Crystal record: W2Mo5CrN8 (P3m1)

The starting structure is that of MoN (P6_3/mmc), with 1/4 of the Mo replaced by W and 1/8 of the Mo replaced by Cr in one ordered arrangement.

r2SCAN: meta-GGA DFT (our DFT code), gave the structure
PBEsol: plane-wave DFT (our DFT code), relaxed for itself
PET-OMat-S: machine-learned potential, relaxed for itself

Computing times, on virtual CPUs of a shared AMD EPYC server
Method | k-points | One run
r2SCAN (our DFT code) | 14×14×2 | 91 s on 1 CPU
r2SCAN (VASP) | 14×14×2 | not given
PBEsol (our DFT code) | 14×14×2 | 69 s on 1 CPU
rMGGAC (VASP) | 14×14×2 | not given
r2SCAN+rVV10 (our DFT code) | 14×14×2 | 69 s on 1 CPU
HSE06 (our DFT code) | 13×13×2 | 66 s on 8 CPUs
PET-OMat-S | n/a | under 1 s on 1 CPU
PBEsol+DMFT (w2dynamics) | 14×14×2 | not given
One run is the wall time to compute the 16-atom cell from scratch, at fixed geometry with those k-points, plus any analysis of its bands, orbitals and charges, which differs between methods. DMFT's k-points and times are for primitive cells, which can have fewer atoms, and one run covers its bands and all the iterations of its loop.

The properties listed below are for a state with no moment on Cr. The density of states is a broadened average over interpolated bands, and can be 20% or more from the value at the Fermi level itself. The k-mesh alone can make changes of about 3% in the density of states, so its trend here is hardly resolved.

Property | r2SCAN | PBEsol | PET-OMat-S
Formation energy (eV/atom) | −0.428 | −0.545 | −0.437
Bulk modulus (GPa) | n/a | 384 | 324
Density of states within 0.4 eV of E_F (states/eV per atom) | 0.45 | 0.46 | n/a
Shear modulus (GPa) | n/a | 232 | 192

The hybrid HSE06 in our DFT code disagrees on the formation energy, giving −0.253 eV/atom.

At 0 K, PBEsol finds no imaginary vibration at the zone centre.

data_W2Mo5CrN8
_symmetry_space_group_name_H-M 'P3m1'
_symmetry_Int_Tables_number 156
_cell_length_a 2.824
_cell_length_b 2.824
_cell_length_c 22.658
_cell_angle_alpha 90
_cell_angle_beta 90
_cell_angle_gamma 120
loop_
_atom_site_label
_atom_site_fract_x
_atom_site_fract_y
_atom_site_fract_z
N1 0.3333 0.6667 0.1902
N2 0.6667 0.3333 0.3203
N3 0.6667 0.3333 0.4303
N4 0.3333 0.6667 0.0677
N5 0.3333 0.6667 0.6817
N6 0.6667 0.3333 0.8148
N7 0.6667 0.3333 0.9347
N8 0.3333 0.6667 0.5604
Cr1 0 0 0.3753
Mo1 0 0 0.1302
Mo2 0 0 0.2569
Mo3 0 0 0.6204
Mo4 0 0 0.7461
Mo5 0 0 0.4938
W1 0 0 0.0032
W2 0 0 0.8742